Relaxed structures: NbS2

In a sheet of NbS2, every Nb atom was replaced by V, Mo, Ta or W. Each began in the structure of NbS2, and the atoms and the in-plane lattice relaxed within its symmetry.

A sheet of VS2, spin-polarized, relaxed in PBEsol:
3
Lattice="3.1207 0 0 -1.5604 2.7026 0 0 0 16.0237" pbc="T T F"
S 0 1.802 6.531
V 0 0 8.012
S 0 1.802 9.492

A sheet of VS2, spin-polarized, relaxed in r2SCAN:
3
Lattice="3.1854 0 0 -1.5927 2.7586 0 0 0 16.0237" pbc="T T F"
S 0 1.839 6.532
V 0 0 8.012
S 0 1.839 9.491

A sheet of VS2, held on the lattice of NbS2, spin-polarized, relaxed in PBEsol:
3
Lattice="3.3036 0 0 -1.6518 2.861 0 0 0 16.15" pbc="T T F"
S 0 1.907 6.638
V 0 0 8.074
S 0 1.907 9.51

A sheet of VS2, held on the lattice of NbS2, spin-polarized, relaxed in r2SCAN:
3
Lattice="3.3536 0 0 -1.6768 2.9043 0 0 0 16.15" pbc="T T F"
S 0 1.936 6.63
V 0 0 8.074
S 0 1.936 9.518
